Relaxed structures: In4Ga2P5As

In In4Ga2P5As, every P atom was replaced by N or Sb. Each began in the structure of In4Ga2P5As, and the atoms and the lattice relaxed within its symmetry.

In4Ga2P5As (P3m1), relaxed in PBEsol+D3 (SIESTA):
{"group": "P3m1", "cell": {"a": 4.073, "c": 20.06}, "sites": [["As", "1b", "1/3", "2/3", 0.2813], ["Ga", "1b", "1/3", "2/3", 0.1595], ["Ga", "1c", "2/3", "1/3", 0.8358], ["In", "1a", 0, 0, 0.5029], ["In", "1a", 0, 0, 0.9979], ["In", "1b", "1/3", "2/3", 0.6742], ["In", "1c", "2/3", "1/3", 0.332], ["P", "1a", 0, 0, 0.1249], ["P", "1a", 0, 0, 0.6292], ["P", "1b", "1/3", "2/3", 0.8011], ["P", "1c", "2/3", "1/3", 0.458], ["P", "1c", "2/3", "1/3", 0.9533]]}

In4Ga2N5As (P3m1), relaxed in PBEsol (our DFT code):
{"group": "P3m1", "cell": {"a": 3.476, "c": 18.004}, "sites": [["As", "1b", "1/3", "2/3", 0.2726], ["Ga", "1b", "1/3", "2/3", 0.1317], ["Ga", "1c", "2/3", "1/3", 0.8335], ["In", "1a", 0, 0, 0.5211], ["In", "1a", 0, 0, 0.9818], ["In", "1b", "1/3", "2/3", 0.6824], ["In", "1c", "2/3", "1/3", 0.36], ["N", "1a", 0, 0, 0.1052], ["N", "1a", 0, 0, 0.6398], ["N", "1b", "1/3", "2/3", 0.8034], ["N", "1c", "2/3", "1/3", 0.4772], ["N", "1c", "2/3", "1/3", 0.9414]]}

In4Ga2Sb5As (P3m1), relaxed in r2SCAN (our DFT code):
{"group": "P3m1", "cell": {"a": 4.486, "c": 22.019}, "sites": [["As", "1b", "1/3", "2/3", 0.2834], ["Ga", "1b", "1/3", "2/3", 0.1716], ["Ga", "1c", "2/3", "1/3", 0.8376], ["In", "1a", 0, 0, 0.0053], ["In", "1a", 0, 0, 0.4959], ["In", "1b", "1/3", "2/3", 0.6714], ["In", "1c", "2/3", "1/3", 0.3199], ["Sb", "1a", 0, 0, 0.1339], ["Sb", "1a", 0, 0, 0.6241], ["Sb", "1b", "1/3", "2/3", 0.8001], ["Sb", "1c", "2/3", "1/3", 0.4488], ["Sb", "1c", "2/3", "1/3", 0.9581]]}

In4Ga2Sb5As (P3m1), relaxed in PBEsol (our DFT code):
{"group": "P3m1", "cell": {"a": 4.466, "c": 21.887}, "sites": [["As", "1b", "1/3", "2/3", 0.2836], ["Ga", "1b", "1/3", "2/3", 0.1711], ["Ga", "1c", "2/3", "1/3", 0.8375], ["In", "1a", 0, 0, 0.0056], ["In", "1a", 0, 0, 0.4958], ["In", "1b", "1/3", "2/3", 0.6715], ["In", "1c", "2/3", "1/3", 0.3195], ["Sb", "1a", 0, 0, 0.1341], ["Sb", "1a", 0, 0, 0.624], ["Sb", "1b", "1/3", "2/3", 0.8002], ["Sb", "1c", "2/3", "1/3", 0.4486], ["Sb", "1c", "2/3", "1/3", 0.9583]]}

In4Ga2Sb5As (P3m1), relaxed in PBEsol+D3 (SIESTA):
{"group": "P3m1", "cell": {"a": 4.456, "c": 21.844}, "sites": [["As", "1b", "1/3", "2/3", 0.2839], ["Ga", "1b", "1/3", "2/3", 0.171], ["Ga", "1c", "2/3", "1/3", 0.8373], ["In", "1a", 0, 0, 0.0056], ["In", "1a", 0, 0, 0.4959], ["In", "1b", "1/3", "2/3", 0.6714], ["In", "1c", "2/3", "1/3", 0.3199], ["Sb", "1a", 0, 0, 0.1341], ["Sb", "1a", 0, 0, 0.624], ["Sb", "1b", "1/3", "2/3", 0.8], ["Sb", "1c", "2/3", "1/3", 0.4487], ["Sb", "1c", "2/3", "1/3", 0.9583]]}
